Relaxed structures: Mg2Sc2Co

Films of Mg2Sc2Co were cut with (001), (110) or (101) faces. Each has the bulk's composition, and bare surfaces. Indices refer to the conventional cell of the ordered crystal (I4/mmm). The in-plane lattice was held at the bulk's, and all atoms relaxed.

Mg2Sc2Co (I4/mmm), spin-polarized, relaxed in r2SCAN:
{"group": "I4/mmm", "cell": {"a": 3.214, "c": 19.599}, "sites": [["Co", "2a", 0, 0, 0], ["Mg", "4e", 0, 0, 0.1958], ["Sc", "4e", 0, 0, 0.4232]]}

The (001) surface of Mg2Sc2Co (I4/mmm), 10.0 Å film, spin-polarized, relaxed in r2SCAN:
5
Lattice="3.2143 0 0 0 3.2143 0 0 0 20.7698" pbc="T T F"
Mg 1.607 1.607 6.603
Sc 0 0 8.88
Co 1.607 1.607 10.385
Sc 0 0 11.89
Mg 1.607 1.607 14.166

The (001) surface of Mg2Sc2Co (I4/mmm), 10.0 Å film, spin-polarized, relaxed in PBEsol:
5
Lattice="3.1222 0 0 0 3.1222 0 0 0 20.7698" pbc="T T F"
Mg 1.561 1.561 6.555
Sc 0 0 8.887
Co 1.561 1.561 10.385
Sc 0 0 11.883
Mg 1.561 1.561 14.215

The (110) surface of Mg2Sc2Co (I4/mmm), 8.8 Å film, spin-polarized, relaxed in r2SCAN:
20
Lattice="4.5457 0 0 -2.2728 9.7976 0 0 0 19.6232" pbc="T T F"
Sc 0 1.464 6.389
Sc 2.273 8.333 6.389
Mg 2.273 3.825 6.486
Mg 0 5.973 6.486
Co 2.273 0 6.653
Co 0 0 8.647
Sc 2.273 1.502 8.681
Mg 0 3.814 8.668
Mg 2.273 5.983 8.668
Sc 0 8.296 8.681
Sc 0 1.502 10.942
Sc 2.273 8.296 10.942
Co 2.273 0 10.976
Mg 2.273 3.814 10.956
Mg 0 5.983 10.956
Co 0 0 12.97
Mg 0 3.825 13.137
Mg 2.273 5.973 13.137
Sc 2.273 1.464 13.234
Sc 0 8.333 13.234

The (110) surface of Mg2Sc2Co (I4/mmm), 8.8 Å film, spin-polarized, relaxed in PBEsol:
20
Lattice="4.4155 0 0 -2.2078 9.9809 0 0 0 19.6232" pbc="T T F"
Sc 0 1.436 6.486
Mg 2.208 3.854 6.503
Mg 0 6.127 6.503
Sc 2.208 8.545 6.486
Co 2.208 0 6.818
Co 0 0 8.668
Sc 2.208 1.504 8.71
Mg 0 3.868 8.686
Mg 2.208 6.113 8.686
Sc 0 8.477 8.71
Sc 0 1.504 10.914
Mg 2.208 3.868 10.938
Mg 0 6.113 10.938
Sc 2.208 8.477 10.914
Co 2.208 0 10.955
Co 0 0 12.805
Sc 2.208 1.436 13.137
Mg 0 3.854 13.12
Mg 2.208 6.127 13.12
Sc 0 8.545 13.137

The (101) surface of Mg2Sc2Co (I4/mmm), 12.3 Å film, spin-polarized, relaxed in r2SCAN:
20
Lattice="3.2143 0 0 -1.6071 9.9282 0 0 0 24.8745" pbc="T T F"
Sc 1.607 0.11 6.464
Mg 1.607 5.637 7.025
Mg 0 2.873 7.704
Co 1.607 9.83 8.157
Sc 0 7.889 8.928
Sc 1.607 0.994 9.722
Mg 1.607 4.944 9.974
Co 1.607 9.086 10.925
Mg 0 2.844 11.638
Sc 0 7.265 12.031
Sc 1.607 0.292 12.843
Mg 1.607 4.713 13.236
Co 1.607 8.4 13.949
Mg 0 2.614 14.9
Sc 0 6.564 15.152
Sc 0 9.597 15.947
Co 1.607 7.656 16.718
Mg 1.607 4.685 17.17
Mg 0 1.92 17.85
Sc 0 7.447 18.411

The (101) surface of Mg2Sc2Co (I4/mmm), 12.3 Å film, spin-polarized, relaxed in PBEsol:
20
Lattice="3.1222 0 0 -1.5611 10.1022 0 0 0 24.8745" pbc="T T F"
Sc 1.561 0.137 6.57
Mg 1.561 5.641 7.072
Mg 0 2.831 7.85
Co 1.561 9.885 8.275
Sc 0 7.959 8.945
Sc 1.561 0.871 9.839
Mg 1.561 5.059 10.024
Co 1.561 9.19 10.993
Mg 0 2.87 11.63
Sc 0 7.425 11.995
Sc 1.561 0.265 12.879
Mg 1.561 4.82 13.244
Co 1.561 8.602 13.882
Mg 0 2.631 14.85
Sc 0 6.819 15.035
Sc 0 9.833 15.93
Co 1.561 7.907 16.599
Mg 1.561 4.86 17.024
Mg 0 2.05 17.803
Sc 0 7.553 18.304
